Relaxed structures from a DFT study of Y on Be's site in BeO (P63mc)

They can include metastable forms and reference structures, such as a clean host or a free molecule. Learned potentials proposed many of the starting structures, and made any amorphous part.

A periodic cell (Be51O52Y, charge +1), relaxed in r2SCAN:
104
Lattice="6.7271 6.991 0 -2.6908 9.3213 0 4.0363 2.3303 8.741" pbc="T T T"
Be 2.736 10.883 0.004
Be 1.328 13.163 0.002
Be 4.009 13.242 0.003
O 1.336 3.873 1.644
O -0.002 6.215 1.642
O 5.374 6.229 1.644
O 1.342 8.545 1.643
O 4.051 8.544 1.635
O -1.35 8.563 1.632
O -0.012 10.861 1.644
O 5.398 10.875 1.638
O 4.026 3.871 1.655
O 2.694 6.215 1.652
O 2.707 10.876 1.653
O 4.027 13.221 1.652
O 6.724 8.545 2.006
Be 2.689 3.099 2.192
Be 1.342 5.448 2.18
Be 4.026 5.426 2.191
Be 0.005 7.764 2.184
Be 2.685 7.769 2.181
Be 1.36 10.089 2.18
Be 4.048 10.099 2.187
Be 2.688 12.43 2.188
Be 5.381 12.443 2.182
Be 4.034 14.768 2.184
Be 5.328 7.745 2.307
Be -1.301 10.066 2.309
Be 6.724 10.155 2.306
O 1.348 5.445 3.815
O 4.033 5.423 3.849
O 0.001 7.763 3.826
O 2.684 7.776 3.819
O 1.349 10.095 3.815
O 4.045 10.093 3.827
O 2.685 12.431 3.846
O 5.383 12.432 3.82
O 4.039 14.765 3.82
O 2.691 3.107 3.853
O 8.101 7.743 3.901
O 5.348 7.752 3.901
O 6.722 10.139 3.899
Be 2.679 6.23 4.346
Be 2.694 10.857 4.343
Be 4.05 13.213 4.341
Be 1.34 3.909 4.374
Be 4.035 3.879 4.379
Be 5.389 6.206 4.373
Be 1.34 8.546 4.361
Be 4.018 8.544 4.389
Be 6.728 8.549 4.379
Be 0.015 10.86 4.374
Be 5.366 10.892 4.389
Be 6.73 13.207 4.359
Be 5.389 15.514 4.389
O 2.672 6.245 5.979
O 5.414 6.223 5.994
O 4.033 8.539 6.025
O 9.413 8.516 5.995
O 1.332 8.555 6.012
O 6.734 8.552 6.025
O 2.693 10.838 5.977
O 5.365 10.883 6.025
O 8.05 10.899 5.996
O 4.073 13.212 5.975
O 6.743 13.209 6.01
O 5.379 15.514 6.026
O 4.037 3.882 6.142
Be 4.037 5.562 6.471
Be 8.057 7.739 6.545
Be 2.672 7.798 6.543
Be 5.395 7.784 6.545
Be 9.31 10.038 6.477
Be 1.339 10.099 6.534
Be 4.042 10.079 6.548
Be 6.705 10.103 6.544
Be 2.804 12.363 6.459
Be 5.414 12.432 6.543
Be 8.081 12.441 6.534
Be 4.041 14.745 6.539
Be 6.728 14.757 6.55
O 4.034 5.824 8.077
O 9.082 9.906 8.083
O 3.037 12.231 8.067
O 6.694 5.393 8.207
O 8.019 7.685 8.204
O 5.416 7.82 8.201
O 2.643 7.853 8.2
O 4.069 10.038 8.197
O 6.662 10.099 8.197
O 5.482 12.426 8.201
O 8.123 12.424 8.203
O 6.73 14.759 8.207
O 8.057 17.141 8.206
Y 4.047 3.891 8.69
Be 5.429 6.331 8.728
Be 9.313 8.444 8.73
Be 4.049 8.538 8.733
Be 6.725 8.559 8.737
Be 2.775 10.772 8.724
Be 5.372 10.865 8.733
Be 7.945 10.86 8.725
Be 4.177 13.167 8.729
Be 9.382 13.343 8.728

A periodic cell (Be51O52Y, charge -1), relaxed in r2SCAN:
104
Lattice="6.7271 6.991 0 -2.6908 9.3213 0 4.0363 2.3303 8.741" pbc="T T T"
Be 1.384 4.025 0.031
Be -1.261 8.418 0.007
Be 0.139 10.808 0.022
Be 5.318 11.053 0.024
O 0.01 6.208 1.646
O 5.378 6.227 1.639
O 1.351 8.542 1.647
O 4.045 8.554 1.632
O 1.349 3.908 1.669
O 4.04 3.878 1.662
O 2.709 6.224 1.654
O -1.338 8.525 1.654
O 0.02 10.85 1.664
O 2.707 10.879 1.65
O 5.369 10.9 1.665
O 4.026 13.222 1.651
O 6.763 8.572 1.862
Be 2.689 3.097 2.176
Be 4.042 5.429 2.198
Be 1.36 5.456 2.195
Be 0.01 7.76 2.195
Be 2.701 7.77 2.186
Be 5.388 7.78 2.211
Be -1.321 10.077 2.244
Be 1.366 10.088 2.191
Be 4.042 10.105 2.188
Be 6.729 10.134 2.244
Be 2.689 12.434 2.196
Be 5.384 12.449 2.189
Be 4.036 14.769 2.185
O 2.654 3.079 3.801
O 1.362 5.449 3.826
O 4.045 5.419 3.844
O 0.018 7.757 3.824
O 2.703 7.77 3.826
O 5.366 7.778 3.833
O 1.356 10.087 3.821
O 4.041 10.1 3.828
O 2.689 12.426 3.834
O 5.399 12.435 3.816
O 4.039 14.764 3.812
O 8.078 7.74 3.853
O 6.711 10.129 3.859
Be 4.058 13.22 4.344
Be 3.992 3.839 4.383
Be 1.33 3.898 4.351
Be 2.714 6.213 4.38
Be 5.405 6.23 4.355
Be 1.351 8.538 4.373
Be 4.037 8.549 4.378
Be 6.732 8.548 4.359
Be -0.007 10.837 4.356
Be 2.692 10.873 4.376
Be 5.371 10.891 4.379
Be 6.744 13.211 4.37
Be 5.384 15.513 4.426
O 5.431 6.342 5.946
O 4.128 13.173 5.938
O 3.851 3.691 5.971
O 2.714 6.224 6.001
O 1.365 8.543 6.008
O 4.042 8.556 6.018
O 6.745 8.574 6.006
O 2.69 10.852 5.991
O 5.365 10.88 6.019
O 8.006 10.895 5.972
O 6.768 13.206 6.009
O 5.45 15.53 5.996
O 6.69 17.78 5.972
Be 9.247 9.975 6.434
Be 8.05 7.675 6.529
Be 2.691 7.782 6.55
Be 5.418 7.821 6.539
Be 1.342 10.105 6.519
Be 4.021 10.104 6.55
Be 6.698 10.11 6.539
Be 5.427 12.441 6.535
Be 8.113 12.437 6.526
Be 2.772 12.526 6.507
Be 6.708 14.771 6.535
Be 4.21 5.56 6.58
Be 6.222 5.143 6.754
O 9.052 9.893 8.054
O 3.099 12.14 8.146
O 3.991 5.985 8.182
O 8.026 7.679 8.207
O 5.453 7.846 8.202
O 2.615 7.898 8.208
O 4.083 10.007 8.204
O 6.662 10.114 8.198
O 5.503 12.428 8.201
O 8.132 12.428 8.2
O 6.731 14.759 8.211
O 8.047 17.147 8.197
O 6.705 5.394 8.305
Y 4.105 3.942 8.414
Be 4.058 8.522 8.729
Be 9.319 8.477 8.718
Be 6.752 8.569 8.732
Be 5.369 10.865 8.73
Be 7.974 10.856 8.718
Be 6.781 13.214 8.735
Be 5.363 15.492 8.732
Be 8.027 15.597 8.735

A periodic cell (Be51O52Y, charge -3), relaxed in r2SCAN:
104
Lattice="6.7271 6.991 0 -2.6908 9.3213 0 4.0363 2.3303 8.741" pbc="T T T"
Be 3.959 8.526 0.001
Be 1.412 4.064 0.069
Be 5.328 11.077 0.069
O 0.007 6.222 1.649
O -1.353 8.543 1.646
O 1.342 8.558 1.645
O 0.002 10.857 1.649
O 2.696 10.877 1.634
O 4.027 13.239 1.636
O 1.365 3.936 1.7
O 4.032 3.875 1.652
O 2.712 6.244 1.663
O 5.368 6.217 1.663
O 4.033 8.559 1.657
O 5.355 10.93 1.703
O 6.724 8.598 1.866
Be 2.68 3.099 2.175
Be 4.035 5.426 2.216
Be 1.358 5.477 2.216
Be -0.002 7.781 2.19
Be 2.694 7.791 2.193
Be 5.382 7.792 2.217
Be -1.358 10.11 2.22
Be 1.35 10.108 2.186
Be 4.034 10.117 2.194
Be 6.721 10.145 2.238
Be 2.699 12.428 2.16
Be 5.38 12.469 2.204
Be 4.027 14.78 2.192
O 2.638 3.087 3.773
O 1.357 5.476 3.831
O 0.006 7.786 3.808
O 2.694 7.802 3.817
O 5.358 7.779 3.845
O 8.066 7.76 3.842
O 1.345 10.109 3.816
O 4.047 10.102 3.825
O 2.738 12.41 3.758
O 5.395 12.452 3.813
O 4.028 14.773 3.814
O 4.033 5.408 3.857
O 6.708 10.145 3.861
Be 4.051 13.224 4.346
Be 4.034 3.775 4.352
Be 1.334 3.92 4.356
Be 2.696 6.243 4.391
Be 5.381 6.228 4.393
Be 1.331 8.56 4.377
Be 4.037 8.56 4.392
Be 6.729 8.563 4.367
Be -0.017 10.868 4.394
Be 2.692 10.875 4.391
Be 5.374 10.909 4.385
Be 6.737 13.234 4.425
Be 5.371 15.534 4.432
O 4.036 3.287 5.785
O 8.032 10.878 5.942
O 4.068 13.17 5.928
O 2.697 6.381 5.963
O 5.402 6.368 5.968
O 9.342 8.44 5.995
O 1.328 8.571 5.999
O 4.062 8.564 6.027
O 6.738 8.598 6.011
O 2.747 10.731 5.987
O 5.379 10.894 6.018
O 6.656 13.274 5.976
O 5.419 15.56 5.989
Be 2.62 3.092 6.474
Be 8.041 7.693 6.536
Be 2.656 7.843 6.545
Be 5.424 7.829 6.55
Be 1.324 10.123 6.506
Be 6.733 10.148 6.534
Be 2.75 12.455 6.481
Be 5.426 12.484 6.514
Be 6.673 14.753 6.506
Be 4.058 10.091 6.56
Be 6.065 5.115 6.737
Be 4.048 5.661 6.694
Be 8.773 12.118 6.743
O 9.016 9.823 8.12
O 3.082 12.143 8.105
O 8.01 7.656 8.222
O 2.599 7.925 8.206
O 5.483 7.892 8.21
O 4.086 10.017 8.218
O 6.664 10.148 8.204
O 5.484 12.442 8.198
O 6.716 14.765 8.208
O 8.038 17.146 8.2
Y 4.033 3.99 8.344
O 6.664 5.388 8.288
O 4.039 6.103 8.317
O 8.153 12.436 8.276
Be 4.061 8.523 8.727
Be 9.314 8.451 8.738
Be 6.773 8.601 8.73
Be 2.758 10.777 8.73
Be 5.365 10.889 8.72
Be 4.128 13.136 8.738
Be 6.785 13.209 8.691
Be 5.338 15.472 8.709
Be 8.013 15.607 8.72

A periodic cell (Be51O52Y, charge -2, atomic moments summing to 0.7 μB), relaxed in r2SCAN:
104
Lattice="6.7271 6.991 0 -2.6908 9.3213 0 4.0363 2.3303 8.741" pbc="T T T"
Be 5.277 6.131 0.013
Be 3.946 8.523 0.012
Be 1.307 13.15 -0.001
Be 1.412 4.064 0.059
Be 5.33 11.078 0.067
O -1.358 8.553 1.636
O 1.332 8.556 1.645
O -0.008 10.866 1.633
O 2.692 10.878 1.639
O 4.022 13.237 1.642
O 1.368 3.925 1.691
O 4.027 3.871 1.657
O 0.001 6.223 1.651
O 2.706 6.239 1.666
O 5.361 6.209 1.671
O 4.026 8.553 1.663
O 5.362 10.925 1.695
O 6.711 8.588 1.872
Be 2.681 3.099 2.191
Be 4.025 5.426 2.221
Be 1.352 5.472 2.211
Be -0.01 7.782 2.185
Be 2.685 7.788 2.193
Be 5.376 7.781 2.22
Be -1.366 10.113 2.213
Be 1.342 10.107 2.175
Be 4.037 10.108 2.186
Be 6.722 10.134 2.234
Be 2.696 12.425 2.167
Be 5.378 12.464 2.203
Be 4.021 14.78 2.187
O 2.661 3.087 3.806
O 1.345 5.469 3.831
O -0.014 7.788 3.818
O 2.68 7.798 3.82
O 1.339 10.104 3.809
O 4.05 10.088 3.821
O 2.732 12.4 3.774
O 5.386 12.444 3.819
O 4.021 14.766 3.824
O 4.02 5.404 3.866
O 5.352 7.756 3.865
O 8.066 7.751 3.852
O 6.711 10.134 3.862
Be 2.698 10.848 4.349
Be 4.045 13.209 4.343
Be 4.052 3.79 4.387
Be 1.331 3.914 4.362
Be 2.676 6.242 4.385
Be 5.354 6.205 4.398
Be 4.03 8.545 4.386
Be 1.322 8.558 4.367
Be 6.719 8.556 4.363
Be -0.018 10.867 4.385
Be 5.376 10.896 4.378
Be 6.729 13.224 4.421
Be 5.361 15.531 4.394
O 4.132 3.41 5.875
O 8.023 10.871 5.948
O 5.382 6.265 6.011
O 2.664 6.394 5.964
O 4.053 8.542 6.028
O 9.359 8.461 5.99
O 1.293 8.579 6.002
O 6.726 8.571 6.014
O 2.749 10.723 5.967
O 5.371 10.886 6.016
O 4.058 13.194 5.953
O 6.643 13.277 5.979
O 5.319 15.524 6.027
Be 2.822 12.287 6.432
Be 2.636 3.138 6.503
Be 1.312 10.12 6.517
Be 6.727 10.135 6.541
Be 5.437 12.46 6.526
Be 6.694 14.736 6.531
Be 8.043 7.74 6.555
Be 5.405 7.798 6.56
Be 2.635 7.852 6.551
Be 4.069 10.062 6.56
Be 3.952 14.718 6.553
Be 3.956 5.709 6.7
Be 8.721 12.127 6.75
O 3.075 12.178 8.045
O 8.999 9.823 8.133
O 6.671 5.395 8.227
O 8.01 7.656 8.22
O 2.593 7.928 8.206
O 5.478 7.895 8.21
O 4.072 10.03 8.212
O 6.654 10.145 8.203
O 5.48 12.441 8.199
O 6.71 14.769 8.21
O 8.039 17.156 8.195
Y 4.027 3.987 8.339
O 4.046 6.107 8.282
O 8.14 12.441 8.284
Be 4.053 8.532 8.732
Be 6.767 8.605 8.738
Be 2.752 10.801 8.719
Be 5.361 10.887 8.725
Be 4.128 13.149 8.717
Be 6.78 13.208 8.707
Be 8.013 15.613 8.731

A periodic cell (Be51O52Y, atomic moments summing to 0.7 μB), relaxed in r2SCAN:
104
Lattice="6.7271 6.991 0 -2.6908 9.3213 0 4.0363 2.3303 8.741" pbc="T T T"
Be 0.151 10.839 0.001
Be 2.756 10.885 0.005
Be 1.32 13.158 0.004
Be 4.008 13.249 0.011
O 1.349 3.882 1.647
O 0.001 6.209 1.646
O -1.339 8.542 1.644
O 1.338 8.548 1.647
O 4.039 8.546 1.645
O 5.389 10.885 1.645
O 4.029 3.868 1.658
O 2.696 6.22 1.652
O 5.364 6.212 1.651
O 0.002 10.865 1.654
O 2.709 10.879 1.656
O 4.027 13.216 1.658
O 6.727 8.501 2.001
Be 2.686 3.099 2.193
Be 1.345 5.44 2.179
Be 4.024 5.425 2.192
Be 0.005 7.76 2.187
Be 2.685 7.772 2.184
Be 1.358 10.094 2.185
Be 4.053 10.1 2.185
Be 6.726 10.092 2.229
Be 2.689 12.43 2.195
Be 5.383 12.435 2.185
Be 4.034 14.767 2.18
Be 5.352 7.743 2.281
Be -1.323 10.065 2.28
O 1.345 5.444 3.816
O 4.032 5.429 3.844
O 0.003 7.763 3.833
O 2.683 7.78 3.825
O 1.354 10.095 3.82
O 4.046 10.095 3.828
O 2.686 12.431 3.848
O 5.385 12.434 3.825
O 4.041 14.765 3.819
O 2.691 3.104 3.852
O 8.106 7.739 3.898
O 5.342 7.752 3.895
O 6.723 10.131 3.875
Be 2.677 6.228 4.343
Be 2.697 10.861 4.349
Be 4.049 13.214 4.349
Be 1.335 3.901 4.364
Be 4.033 3.885 4.396
Be 5.39 6.209 4.369
Be 1.34 8.549 4.369
Be 4.022 8.545 4.388
Be 6.729 8.548 4.359
Be 0.013 10.859 4.373
Be 5.378 10.886 4.378
Be 6.732 13.206 4.364
Be 5.389 15.518 4.39
O 5.424 6.231 5.986
O 2.662 6.253 5.97
O 4.033 8.539 6.027
O 9.411 8.512 5.993
O 1.333 8.562 6.018
O 6.736 8.557 6.02
O 2.696 10.837 5.98
O 5.366 10.884 6.022
O 8.047 10.899 5.988
O 4.072 13.211 5.976
O 6.742 13.212 6.011
O 5.381 15.514 6.029
O 4.035 3.909 6.097
Be 4.035 5.583 6.485
Be 8.057 7.742 6.549
Be 9.314 10.027 6.503
Be 6.707 10.107 6.548
Be 2.793 12.353 6.501
Be 8.086 12.437 6.536
Be 4.038 14.743 6.543
Be 2.671 7.798 6.555
Be 5.399 7.784 6.551
Be 1.339 10.122 6.555
Be 4.042 10.081 6.554
Be 5.412 12.434 6.55
Be 6.732 14.76 6.556
O 4.04 5.89 8.048
O 8.993 9.888 8.086
O 3.118 12.224 8.084
O 6.696 5.393 8.205
O 8.016 7.67 8.206
O 5.429 7.83 8.203
O 2.632 7.863 8.206
O 4.063 10.028 8.2
O 6.633 10.11 8.201
O 5.51 12.436 8.206
O 8.133 12.423 8.2
O 6.73 14.763 8.211
O 8.051 17.145 8.22
Y 4.021 3.857 8.583
Be 5.405 6.319 8.731
Be 4.049 8.53 8.733
Be 9.304 8.46 8.734
Be 6.727 8.565 8.735
Be 2.776 10.795 8.732
Be 5.356 10.874 8.734
Be 7.931 10.86 8.734
Be 9.413 13.33 8.735

A periodic cell (Be51O52Y, charge -5), relaxed in r2SCAN:
104
Lattice="6.7271 6.991 0 -2.6908 9.3213 0 4.0363 2.3303 8.741" pbc="T T T"
Be 1.379 4.021 0.008
Be 5.353 11.023 0.025
Be 5.267 6.111 0.098
Be -1.247 8.441 0.086
Be 3.899 8.531 0.097
Be 0.151 10.809 0.059
O 1.319 3.923 1.633
O 4.018 3.876 1.615
O 0.016 6.211 1.642
O 2.7 6.248 1.647
O 2.707 10.859 1.59
O 4.085 13.227 1.579
O -1.34 8.506 1.741
O 1.326 8.562 1.659
O 0.039 10.873 1.7
O 5.369 10.898 1.676
O 5.381 6.152 1.764
O 3.975 8.593 1.763
O 6.72 8.528 1.954
Be 2.759 12.413 2.027
Be 2.633 3.097 2.11
Be 4.021 5.443 2.179
Be 1.349 5.463 2.192
Be 0.009 7.769 2.229
Be 2.667 7.799 2.232
Be 5.345 7.76 2.249
Be 1.371 10.119 2.221
Be 6.703 10.104 2.244
Be 5.395 12.442 2.187
Be 4.046 14.738 2.231
Be -1.33 10.083 2.27
Be 4.016 10.129 2.259
O 2.862 12.447 3.546
O 2.54 3.12 3.658
O 4.017 5.435 3.797
O 1.346 5.477 3.803
O 0.012 7.783 3.825
O 2.681 7.789 3.838
O 1.333 10.138 3.835
O 5.421 12.44 3.795
O 4.052 14.764 3.847
Be 4.042 3.835 3.95
O 5.345 7.76 3.88
O 8.077 7.765 3.881
O 4.055 10.106 3.851
O 6.679 10.132 3.851
Be 4.067 13.202 4.326
Be 1.296 3.918 4.355
Be 2.675 6.232 4.395
Be 5.39 6.211 4.395
Be 1.338 8.584 4.448
Be 4.015 8.587 4.403
Be 6.72 8.555 4.38
Be -0.013 10.923 4.423
Be 5.341 10.891 4.397
Be 6.734 13.23 4.432
Be 2.464 11.122 4.534
Be 5.392 15.541 4.462
O 1.486 12.49 5.22
O 7.945 10.901 5.903
O 4.04 13.117 5.909
O 2.72 6.276 5.96
O 5.407 6.297 5.967
O 1.341 8.44 5.987
O 4.057 8.527 6.034
O 9.342 8.541 6.007
O 6.721 8.576 6.019
O 2.753 10.735 6.05
O 5.357 10.868 6.027
O 6.604 13.266 5.968
O 5.452 15.595 6.006
Be 3.125 3.199 6.351
Be 2.479 12.523 6.426
Be 8.096 7.742 6.532
Be 2.639 7.783 6.515
Be 5.414 7.777 6.532
Be 6.736 10.144 6.528
Be 5.389 12.461 6.502
Be 6.717 14.759 6.475
Be 4.055 5.437 6.634
Be 4.028 10.07 6.564
Be 6.068 5.015 6.715
Be 8.778 11.958 6.705
Be 1.341 10.816 6.834
O 4.035 5.992 8.2
O 8.019 7.654 8.216
O 2.63 7.873 8.194
O 5.472 7.854 8.204
O 4.075 9.988 8.232
O 6.627 10.145 8.204
O 5.512 12.441 8.186
O 6.734 14.754 8.205
O 6.667 5.368 8.26
O 8.176 12.396 8.252
O 8.046 17.153 8.322
Y 4.037 3.879 8.437
O 3.165 12.147 8.408
O 8.944 9.834 8.539
Be 6.817 13.187 8.648
Be 4.061 8.508 8.715
Be 6.777 8.605 8.708
Be 5.334 10.896 8.714
Be 5.34 15.466 8.65
Be 8.052 15.6 8.67

A periodic cell (Be51O52Y, charge -4, atomic moments summing to 0.8 μB), relaxed in r2SCAN:
104
Lattice="6.7271 6.991 0 -2.6908 9.3213 0 4.0363 2.3303 8.741" pbc="T T T"
Be 1.386 4.051 0.024
Be 5.274 6.122 0.031
Be -1.271 8.451 0.025
Be 0.117 10.8 0.022
Be 5.346 11.056 0.043
Be 3.92 8.525 0.061
O 4.028 3.877 1.621
O 0.009 6.223 1.643
O 2.701 6.253 1.649
O 2.701 10.867 1.605
O 4.057 13.235 1.607
O 1.332 3.934 1.652
O 5.381 6.188 1.71
O -1.349 8.523 1.7
O 1.332 8.563 1.651
O 4.005 8.577 1.726
O 0.018 10.861 1.667
O 5.364 10.915 1.692
O 6.724 8.548 1.975
Be 2.647 3.096 2.11
Be 2.733 12.419 2.081
Be 4.029 5.446 2.174
Be 1.35 5.471 2.197
Be 0.001 7.779 2.208
Be 2.675 7.797 2.213
Be 1.357 10.116 2.194
Be 4.026 10.125 2.216
Be 6.714 10.123 2.248
Be 5.389 12.46 2.197
Be 4.035 14.763 2.215
Be 5.361 7.767 2.256
Be -1.334 10.089 2.267
O 2.807 12.418 3.632
O 2.568 3.098 3.667
O 4.021 5.444 3.789
O 1.35 5.477 3.813
O 0.019 7.791 3.822
O 2.678 7.804 3.835
O 1.352 10.131 3.82
O 4.038 10.118 3.845
O 5.408 12.454 3.806
O 4.04 14.775 3.836
O 5.343 7.774 3.88
O 8.089 7.766 3.881
O 6.692 10.149 3.864
Be 4.037 3.817 4.054
Be 4.049 13.218 4.341
Be 1.329 3.919 4.351
Be 2.684 6.237 4.389
Be 5.377 6.217 4.396
Be 1.333 8.585 4.4
Be 4.024 8.571 4.404
Be 6.731 8.562 4.375
Be 0.011 10.931 4.415
Be 2.666 10.945 4.409
Be 5.368 10.913 4.394
Be 6.736 13.236 4.427
Be 5.385 15.546 4.453
O 4.066 3.324 5.401
O 8.045 10.865 5.927
O 4.036 13.147 5.92
O 2.687 6.336 5.957
O 5.395 6.321 5.966
O 9.374 8.506 6.021
O 1.341 8.585 6.017
O 4.053 8.562 6.031
O 6.732 8.59 6.017
O 2.732 10.769 6.006
O 5.378 10.894 6.019
O 6.63 13.287 5.971
O 5.448 15.592 6
Be 2.902 3.234 6.409
Be 2.518 12.572 6.445
Be 8.076 7.737 6.534
Be 2.66 7.811 6.537
Be 5.415 7.797 6.536
Be 6.756 10.151 6.53
Be 5.394 12.488 6.506
Be 6.685 14.765 6.504
Be 4.037 10.111 6.559
Be 1.331 10.192 6.556
Be 6.065 5.063 6.737
Be 4.053 5.463 6.668
Be 8.767 12.056 6.742
O 4.034 6.058 8.231
O 8.01 7.658 8.213
O 2.61 7.905 8.2
O 5.477 7.882 8.2
O 4.075 10.008 8.216
O 6.636 10.157 8.199
O 5.499 12.448 8.187
O 6.726 14.762 8.205
O 8.041 17.14 8.238
O 6.666 5.383 8.273
O 3.12 12.149 8.27
O 8.161 12.424 8.268
O 8.962 9.836 8.361
Y 4.035 3.948 8.456
Be 4.062 8.524 8.716
Be 6.774 8.612 8.713
Be 5.343 10.899 8.712
Be 6.8 13.199 8.666
Be 5.335 15.475 8.673
Be 8.032 15.607 8.708

A periodic cell (Be51O52Y, charge -1), relaxed in r2SCAN:
104
Lattice="6.7271 6.991 0 -2.6908 9.3213 0 4.0363 2.3303 8.741" pbc="T T T"
Be 1.422 4.047 0.038
Be 5.267 6.095 0.039
Be 0.018 6.225 0.005
Be 2.709 6.261 0.01
Be 3.911 8.524 0.042
Be 1.322 8.566 0.004
Be 2.735 10.896 0.007
Be 5.367 11.048 0.045
Be 1.318 13.156 0.012
Be 4.005 13.267 0.008
O 1.359 3.911 1.689
O 4.03 3.879 1.671
O 0.002 6.235 1.659
O 2.7 6.241 1.674
O 5.365 6.209 1.692
O -1.355 8.572 1.652
O 1.33 8.567 1.661
O 4.022 8.554 1.686
O -0.013 10.883 1.658
O 2.691 10.892 1.671
O 5.385 10.918 1.685
O 4.031 13.237 1.659
O 6.688 8.576 1.908
Be 2.691 3.116 2.217
Be 4.023 5.433 2.226
Be 1.346 5.47 2.212
Be -0.006 7.789 2.203
Be 2.674 7.791 2.209
Be 1.342 10.116 2.198
Be 4.039 10.117 2.197
Be 2.698 12.438 2.194
Be 5.386 12.466 2.21
Be 4.031 14.781 2.205
Be 5.346 7.767 2.279
Be -1.353 10.115 2.251
Be 6.718 10.146 2.27
O 1.344 5.467 3.833
O -0.003 7.796 3.835
O 2.678 7.803 3.836
O 1.342 10.119 3.833
O 4.05 10.1 3.836
O 2.726 12.426 3.817
O 5.395 12.446 3.832
O 4.039 14.779 3.841
O 2.694 3.123 3.859
O 4.029 5.432 3.865
O 5.352 7.76 3.898
O 8.081 7.776 3.879
O 6.715 10.136 3.879
Be 1.326 3.924 4.38
Be 4.081 3.862 4.4
Be 2.668 6.249 4.372
Be 5.372 6.209 4.418
Be 1.329 8.57 4.383
Be 4.026 8.553 4.402
Be 6.72 8.561 4.392
Be -0.002 10.896 4.408
Be 2.703 10.864 4.351
Be 5.376 10.905 4.394
Be 4.069 13.225 4.36
Be 6.738 13.231 4.432
Be 5.383 15.548 4.403
O 4.235 3.761 5.997
O 5.391 6.218 6.029
O 2.667 6.341 5.963
O 1.319 8.592 6.024
O 4.041 8.551 6.04
O 6.719 8.56 6.037
O 9.408 8.556 6.018
O 2.72 10.806 5.978
O 5.358 10.894 6.031
O 7.975 10.876 5.969
O 4.108 13.221 5.98
O 6.682 13.279 6.004
O 5.367 15.56 6.035
Be 2.867 12.337 6.448
Be 1.321 10.138 6.543
Be 5.464 12.469 6.547
Be 4.027 14.758 6.543
Be 3.879 5.494 6.572
Be 2.655 7.827 6.555
Be 5.387 7.766 6.566
Be 8.069 7.779 6.565
Be 4.05 10.083 6.562
Be 6.69 10.12 6.555
Be 9.313 10.238 6.565
Be 6.722 14.748 6.553
Be 8.58 12.165 6.781
O 3.047 12.233 8.068
O 6.691 5.4 8.22
O 4.091 5.973 8.189
O 8.006 7.661 8.229
O 2.632 7.89 8.217
O 5.447 7.875 8.223
O 9.001 9.815 8.187
O 4.06 10.053 8.217
O 6.642 10.136 8.219
O 5.478 12.448 8.222
O 6.725 14.778 8.229
O 8.05 17.157 8.22
O 8.115 12.45 8.323
Y 3.964 3.946 8.466
Be 2.758 10.817 8.737
Be 4.143 13.17 8.736
